Relaxed structures: VNbC2

Films of VNbC2 with (10-10) faces were cut to different thicknesses. Each has the bulk's composition, and bare surfaces. Indices refer to the conventional cell of the ordered crystal (R-3m). On the cubic axes of the simpler crystal in which V and Nb aren't told apart, (10-10) is of the type {211}. The in-plane lattice was held at the bulk's, and all atoms relaxed.

VNbC2 (R-3m), relaxed in PBE (GPAW):
{"group": "R-3m", "cell": {"a": 3.075, "c": 14.888}, "sites": [["C", "6c", 0, 0, 0.2454], ["Nb", "3a", 0, 0, 0], ["V", "3b", 0, 0, 0.5]]}

The (10-10) surface of VNbC2 (R-3m), 3.6 Å film, relaxed in PBE (GPAW):
16
Lattice="3.0754 0 0 0 14.8873 0 0 0 15.6631" pbc="T T F"
C 0 13.096 6.724
Nb 1.538 4.466 6.752
C 0 5.897 6.757
C 1.538 2.194 6.933
V 1.538 11.844 6.894
C 1.538 9.612 7.044
Nb 1.538 0.032 7.286
V 1.538 7.512 7.471
V 0 2.413 8.192
Nb 0 9.893 8.377
C 0 0.312 8.619
C 0 7.731 8.731
V 0 12.968 8.769
C 1.538 4.027 8.906
Nb 0 5.459 8.911
C 1.538 11.717 8.939

The (10-10) surface of VNbC2 (R-3m), 4.4 Å film, relaxed in PBE (GPAW):
20
Lattice="3.0754 0 0 0 14.8873 0 0 0 16.5508" pbc="T T F"
C 1.538 2.905 6.356
C 1.538 8.457 6.501
V 1.538 12.516 6.706
Nb 1.538 4.915 6.82
Nb 0 9.673 7.096
C 0 13.666 7.275
V 0 2.554 7.534
C 0 6.156 7.54
C 1.538 11.117 7.961
Nb 1.538 0 8.275
V 1.538 7.444 8.275
C 1.538 3.77 8.59
C 0 8.731 9.011
V 0 12.333 9.017
C 0 1.221 9.275
Nb 0 5.214 9.455
Nb 1.538 9.972 9.731
V 1.538 2.371 9.845
C 1.538 6.431 10.05
C 1.538 11.982 10.195

The (10-10) surface of VNbC2 (R-3m), 5.3 Å film, relaxed in PBE (GPAW):
24
Lattice="3.0754 0 0 0 14.8873 0 0 0 17.4385" pbc="T T F"
C 1.538 1.594 6.596
C 1.538 8.541 6.686
V 1.538 12.336 6.745
Nb 1.538 4.968 6.836
C 0 13.488 7.162
Nb 0 9.719 7.373
V 0 2.405 7.459
C 0 6.166 7.492
Nb 1.538 14.885 7.942
V 1.538 7.419 8.258
C 1.538 11.183 8.256
C 1.538 3.714 8.398
C 0 1.248 9.04
C 0 8.667 9.183
V 0 12.431 9.181
Nb 0 4.964 9.496
C 1.538 13.684 9.947
V 1.538 2.558 9.979
Nb 1.538 10.131 10.066
C 1.538 6.362 10.277
Nb 0 14.882 10.603
V 0 7.514 10.694
C 0 3.368 10.843
C 0 11.309 10.752
